Computed properties of GaScBN3 (Amm2)

GaScBN3 was built from GaAlBN3 (Amm2; itself made from BN by substitution) by replacing Al by Sc.

How was it computed?
rVV10: plane-wave DFT, gave the structure
HSE06: hybrid DFT, at the rVV10 geometry

Computing times, on virtual CPUs of a shared Intel Xeon (Granite Rapids) server
Method | k-points | One run
rVV10 | 9×9×4 | 2.3 min on 1 CPU
r2SCAN+rVV10+SOC | 9×9×4 | 13 min on 2 CPUs
HSE06 | 5×5×2 | 5.5 min on 1 CPU
One run is the wall time to compute the 12-atom cell from scratch, at fixed geometry with those k-points, plus any analysis of its bands, orbitals and charges, which differs between methods.

The cell's proportions changed by 26% as it relaxed. A machine-learned potential finds that this structure, once disturbed, distorts and gains at least 291 meV per atom. The geometry comes from the rVV10 functional, which tends to make lattice constants too large, by up to about 3%.

What does the calculation predict?
Band gap (eV): rVV10 gives 0.85, HSE06 gives 1.82
Formation energy (eV/atom): rVV10 gives −0.575
Volume per atom (Å³): rVV10 gives 11.69
Harmonic-mean electron mass (m_e): rVV10 gives 0.422
Harmonic-mean hole mass (m_e): rVV10 gives 3.21

In rVV10 the gap is indirect; the valence edge is mainly N p; the conduction edge is mainly Sc d, Sc s and N s.

Where are the atoms?
The crystal is orthorhombic (Amm2). Its primitive cell in POSCAR format:
GaScBN3
1.0
0 2.9514 0
0 -1.4757 -8.5636
-5.5519 0 0
B N Sc Ga
2 6 2 2
Direct
0.34 0.6801 0
0.7789 0.5577 0.5
0.4244 0.8487 0
0.534 0.0679 0.5
0.1249 0.2497 0
0.2366 0.4731 0.5
0.8013 0.6026 0
0.862 0.724 0.5
0.0013 0.0026 0
0.1138 0.2276 0.5
0.4233 0.8466 0.5
0.693 0.386 0

Sc has 3 N at 1.98 to 2.12 Å; Ga has 3 N at 1.81 to 1.90 Å; B has 3 N at 1.42 to 1.64 Å.